Relaxed structures: Sn2SiC

Films of Sn2SiC with (11-20) faces were cut to different thicknesses. Each has the bulk's composition, and bare surfaces. Indices refer to the conventional cell of the ordered crystal (R3m). The in-plane lattice was held at the bulk's, and all atoms relaxed.

The (11-20) surface of Sn2SiC (R3m), 3.8 Å film, relaxed in LDA:
8
Lattice="6.8176 0.0003 0 -2.159 6.2841 0 0 0 14.9184" pbc="T T F"
Sn -0.863 5.156 5.865
C 3.8 2.374 7.097
Sn 3.232 0.385 7.37
Si 5.392 3.083 7.385
Sn 2.152 3.527 7.548
Si 4.313 6.225 7.533
C 2.72 5.517 7.821
Sn 0.217 2.014 9.053

The (11-20) surface of Sn2SiC (R3m), 5.8 Å film, relaxed in LDA:
12
Lattice="6.8176 0.0003 0 -2.159 6.2841 0 0 0 16.8367" pbc="T T F"
Sn -1.331 5.785 5.947
Si 5.281 3.239 6.646
Sn 3.618 0.123 6.775
C 3.841 2.263 6.867
Sn 0.032 2.1 8.418
Sn 2.613 3.171 8.418
C 2.622 5.414 8.418
Si 4.438 5.773 8.418
C 3.841 2.263 9.969
Sn 3.618 0.123 10.061
Si 5.281 3.239 10.191
Sn -1.331 5.785 10.89

The (11-20) surface of Sn2SiC (R3m), 7.7 Å film, relaxed in LDA:
16
Lattice="6.8176 0.0003 0 -2.159 6.2841 0 0 0 18.7551" pbc="T T F"
Sn -1.403 5.896 5.856
Sn 3.875 0.115 6.564
Si 5.177 3.405 6.659
C 3.922 2.258 7.104
Si 4.314 5.881 8.281
Sn -0.055 2.192 8.352
C 2.534 5.393 8.434
Sn 2.6 3.14 8.545
Sn 1.52 6.282 10.21
C 3.613 2.251 10.321
Sn -1.134 5.334 10.403
Si 5.394 2.739 10.474
C 2.843 5.4 11.651
Si 6.256 0.263 12.096
Sn 2.796 3.257 12.191
Sn -0.324 2.754 12.899
